Relaxed structures: TiCrSe2

In TiCrSe2, every Ti atom was replaced by Co or Ni. Each began in the structure of TiCrSe2, and the atoms and the lattice relaxed within its symmetry.

TiCrSe2 (P-31m), spin-polarized, relaxed in LDA (VASP) (doubtful):
{"group": "P-31m", "cell": {"a": 5.799, "c": 6.378}, "sites": [["Cr", "1a", 0, 0, 0], ["Cr", "2d", "1/3", "2/3", 0.5], ["Se", "6k", 0, 0.3354, 0.2539], ["Ti", "1b", 0, 0, 0.5], ["Ti", "2c", "1/3", "2/3", 0]]}

TiCrSe2 (P-31m), spin-polarized, relaxed in N12 (VASP) (doubtful):
{"group": "P-31m", "cell": {"a": 5.76, "c": 6.451}, "sites": [["Cr", "1a", 0, 0, 0], ["Cr", "2d", "1/3", "2/3", 0.5], ["Se", "6k", 0, 0.3353, 0.254], ["Ti", "1b", 0, 0, 0.5], ["Ti", "2c", "1/3", "2/3", 0]]}

TiCrSe2 (P-31m), spin-polarized, relaxed in r2SCAN (our DFT code) (doubtful):
{"group": "P-31m", "cell": {"a": 6.502, "c": 6.293}, "sites": [["Cr", "1a", 0, 0, 0], ["Cr", "2d", "1/3", "2/3", 0.5], ["Se", "6k", 0, 0.3296, 0.2485], ["Ti", "1b", 0, 0, 0.5], ["Ti", "2c", "1/3", "2/3", 0]]}

CrCoSe2 (P-31m), spin-polarized, relaxed in r2SCAN (our DFT code) (doubtful):
{"group": "P-31m", "cell": {"a": 6.455, "c": 5.681}, "sites": [["Co", "1b", 0, 0, 0.5], ["Co", "2c", "1/3", "2/3", 0], ["Cr", "1a", 0, 0, 0], ["Cr", "2d", "1/3", "2/3", 0.5], ["Se", "6k", 0, 0.3357, 0.2477]]}

CrNiSe2 (P-31m), spin-polarized, not the ground state, unstable to distortion according to a learned potential, relaxed in LDA (VASP):
{"group": "P-31m", "cell": {"a": 6.249, "c": 5.328}, "sites": [["Cr", "1a", 0, 0, 0], ["Cr", "2d", "1/3", "2/3", 0.5], ["Ni", "1b", 0, 0, 0.5], ["Ni", "2c", "1/3", "2/3", 0], ["Se", "6k", 0, 0.3335, 0.2488]]}

CrNiSe2 (P-31m), spin-polarized, not the ground state, unstable to distortion according to a learned potential, relaxed in N12 (VASP):
{"group": "P-31m", "cell": {"a": 6.2, "c": 5.487}, "sites": [["Cr", "1a", 0, 0, 0], ["Cr", "2d", "1/3", "2/3", 0.5], ["Ni", "1b", 0, 0, 0.5], ["Ni", "2c", "1/3", "2/3", 0], ["Se", "6k", 0, 0.3337, 0.249]]}

CrNiSe2 (P-31m), spin-polarized, not the ground state, unstable to distortion according to a learned potential, relaxed in r2SCAN (our DFT code) (doubtful):
{"group": "P-31m", "cell": {"a": 6.434, "c": 5.831}, "sites": [["Cr", "1a", 0, 0, 0], ["Cr", "2d", "1/3", "2/3", 0.5], ["Ni", "1b", 0, 0, 0.5], ["Ni", "2c", "1/3", "2/3", 0], ["Se", "6k", 0, 0.3331, 0.2494]]}

CrNiSe2 (P-31m), held on the lattice of TiCrSe2, spin-polarized, relaxed in PBEsol (our DFT code):
{"group": "P-31m", "cell": {"a": 6.023, "c": 6.405}, "sites": [["Cr", "1a", 0, 0, 0], ["Cr", "2d", "1/3", "2/3", 0.5], ["Ni", "1b", 0, 0, 0.5], ["Ni", "2c", "1/3", "2/3", 0], ["Se", "6k", 0, 0.3341, 0.2478]]}

CrNiSe2 (P-31m), held on the lattice of TiCrSe2, spin-polarized, relaxed in r2SCAN (our DFT code) (doubtful):
{"group": "P-31m", "cell": {"a": 6.4, "c": 6.331}, "sites": [["Cr", "1a", 0, 0, 0], ["Cr", "2d", "1/3", "2/3", 0.5], ["Ni", "1b", 0, 0, 0.5], ["Ni", "2c", "1/3", "2/3", 0], ["Se", "6k", 0, 0.336, 0.2483]]}
